Relaxed structures: NiCuAl4

Films of NiCuAl4 with (10-10) faces were cut to different thicknesses. Each has the bulk's composition, and bare surfaces. The in-plane lattice was held at the bulk's, and all atoms relaxed.

NiCuAl4 (P-3m1), relaxed in PBEsol (GPAW):
{"group": "P-3m1", "cell": {"a": 2.819, "c": 12.202}, "sites": [["Al", "2d", "1/3", "2/3", 0.1497], ["Al", "2d", "1/3", "2/3", 0.6618], ["Cu", "1b", 0, 0, 0.5], ["Ni", "1a", 0, 0, 0]]}

The (10-10) surface of NiCuAl4 (P-3m1), 4.9 Å film, relaxed in r2SCAN (VASP):
12
Lattice="2.8011 0 0 0 12.2269 0 0 0 17.0641" pbc="T T F"
Al 0 7.529 6.274
Al 0 10.042 6.99
Al 0 1.561 7.497
Cu 1.401 5.885 7.472
Ni 1.401 11.882 7.486
Al 0 4.036 8.383
Al 1.401 8.191 8.681
Ni 0 0.345 9.578
Cu 0 6.342 9.592
Al 1.401 10.665 9.567
Al 1.401 2.185 10.074
Al 1.401 4.698 10.79

The (10-10) surface of NiCuAl4 (P-3m1), 4.9 Å film, relaxed in PBEsol (GPAW):
12
Lattice="2.8189 0 0 0 12.2013 0 0 0 17.0641" pbc="T T F"
Al 0 7.516 6.279
Al 0 10.031 6.97
Al 0 1.557 7.451
Cu 1.409 5.886 7.481
Ni 1.409 11.852 7.512
Al 0 4.021 8.344
Al 1.409 8.18 8.72
Ni 0 0.349 9.552
Cu 0 6.315 9.583
Al 1.409 10.645 9.613
Al 1.409 2.17 10.094
Al 1.409 4.686 10.785

The (10-10) surface of NiCuAl4 (P-3m1), 7.3 Å film, relaxed in r2SCAN (VASP):
18
Lattice="2.8011 0 0 0 12.2269 0 0 0 19.5026" pbc="T T F"
Al 0 7.302 6.309
Al 0 9.829 6.977
Al 0 1.26 7.445
Cu 1.401 5.675 7.569
Ni 1.401 11.598 7.688
Al 0 3.809 8.39
Al 1.401 7.922 8.667
Al 1.401 10.325 9.686
Ni 0 0 9.751
Al 1.401 1.902 9.816
Cu 0 6.113 9.751
Al 1.401 4.305 10.836
Al 0 8.417 11.113
Ni 1.401 0.629 11.814
Cu 1.401 6.552 11.934
Al 0 10.967 12.058
Al 0 2.398 12.525
Al 0 4.925 13.194

The (10-10) surface of NiCuAl4 (P-3m1), 7.3 Å film, relaxed in PBEsol (GPAW):
18
Lattice="2.8189 0 0 0 12.2013 0 0 0 19.5026" pbc="T T F"
Al 0 7.308 6.322
Al 0 9.843 6.975
Al 0 1.224 7.336
Cu 1.409 5.693 7.585
Ni 1.409 11.574 7.758
Al 0 3.796 8.285
Al 1.409 7.927 8.712
Al 1.409 1.893 9.723
Ni 0 0 9.751
Cu 0 6.101 9.751
Al 1.409 10.309 9.78
Al 1.409 4.274 10.79
Al 0 8.405 11.218
Ni 1.409 0.628 11.744
Cu 1.409 6.508 11.918
Al 0 10.977 12.167
Al 0 2.358 12.527
Al 0 4.893 13.181

The (10-10) surface of NiCuAl4 (P-3m1), 9.8 Å film, relaxed in r2SCAN (VASP):
24
Lattice="2.8011 0 0 0 12.2269 0 0 0 21.9411" pbc="T T F"
Al 0 7.503 6.471
Al 0 1.122 7.015
Al 0 9.976 7.323
Cu 1.401 5.769 7.601
Al 0 3.793 8.094
Ni 1.401 11.73 8.053
Al 1.401 7.935 8.848
Al 1.401 1.789 9.314
Cu 0 6.009 9.833
Ni 0 0.036 10.003
Al 1.401 10.311 10.123
Al 1.401 4.093 10.676
Al 0 8.134 11.265
Al 0 1.916 11.818
Ni 1.401 12.191 11.938
Cu 1.401 6.218 12.108
Al 0 10.438 12.627
Al 0 4.292 13.093
Al 1.401 8.434 13.847
Ni 0 0.497 13.888
Cu 0 6.458 14.341
Al 1.401 2.25 14.618
Al 1.401 11.105 14.926
Al 1.401 4.724 15.47

The (10-10) surface of NiCuAl4 (P-3m1), 9.8 Å film, relaxed in PBEsol (GPAW):
24
Lattice="2.8189 0 0 0 12.2013 0 0 0 21.9411" pbc="T T F"
Al 0 7.472 6.466
Al 0 1.095 6.965
Al 0 9.963 7.291
Cu 1.409 5.759 7.626
Al 0 3.763 7.981
Ni 1.409 11.705 8.056
Al 1.409 7.929 8.863
Al 1.409 1.789 9.278
Cu 0 6.004 9.835
Ni 0 0.045 10
Al 1.409 10.297 10.139
Al 1.409 4.086 10.638
Al 0 8.116 11.303
Al 0 1.904 11.802
Ni 1.409 12.156 11.941
Cu 1.409 6.198 12.106
Al 0 10.413 12.663
Al 0 4.272 13.078
Ni 0 0.496 13.885
Al 1.409 8.438 13.96
Cu 0 6.442 14.315
Al 1.409 2.239 14.65
Al 1.409 11.107 14.976
Al 1.409 4.729 15.475
